Trigonal HfTiS2Se2 from first principles

The starting structure is that of HfS2 (P-3m1), with 1/2 of the S replaced by Se and 1/2 of the Hf replaced by Ti in one ordered arrangement.

How was it computed?
The geometry is from PBE+D3(BJ) (VASP, 450 eV cutoff) under symmetry constraints. Single-point runs followed with r2SCAN+rVV10 (VASP).

Computing times, on virtual CPUs of a shared server
Method | k-points | One run
PBE+D3(BJ) (VASP) | 13×13×4 | 3.1 min on 2 CPUs
r2SCAN+rVV10 (VASP) | 13×13×4 | 5 min on 2 CPUs
One run is the wall time to compute the 6-atom cell from scratch, at fixed geometry with those k-points, plus any analysis of its bands, orbitals and charges, which differs between methods.

The density of states is a broadened average over interpolated bands, and can be 20% or more from the value at the Fermi level itself. The orbitals' densities at the program's own Fermi level add up to more than the PBE+D3(BJ) density of states. Two such values in three are over 10% too low, and some by half. The formation energy's elemental references include the S8 molecule. A review of the runs doubts the density of states, as the average over energy may be centred away from the program's own Fermi level.

Where are the atoms?
The crystal is trigonal (P-3m1). Its primitive cell in JSON:
{"lattice_angstrom": [[3.5387, 0.0, 0.0], [-1.7693, 3.0646, 0.0], [0.0, 0.0, 11.5786]], "species": ["S", "S", "Ti", "Se", "Se", "Hf"], "fractional": [[0.6667, 0.3333, 0.3827], [0.3333, 0.6667, 0.6173], [0.0, 0.0, 0.5], [0.3333, 0.6667, 0.1437], [0.6667, 0.3333, 0.8563], [0.0, 0.0, 0.0]]}

What does the calculation predict?
Method | Formation energy (eV/atom) | Density of states within 0.4 eV of E_F (states/eV per atom)
PBE+D3(BJ) | −1.329 | 0.25
r2SCAN+rVV10 | n/a | 0.19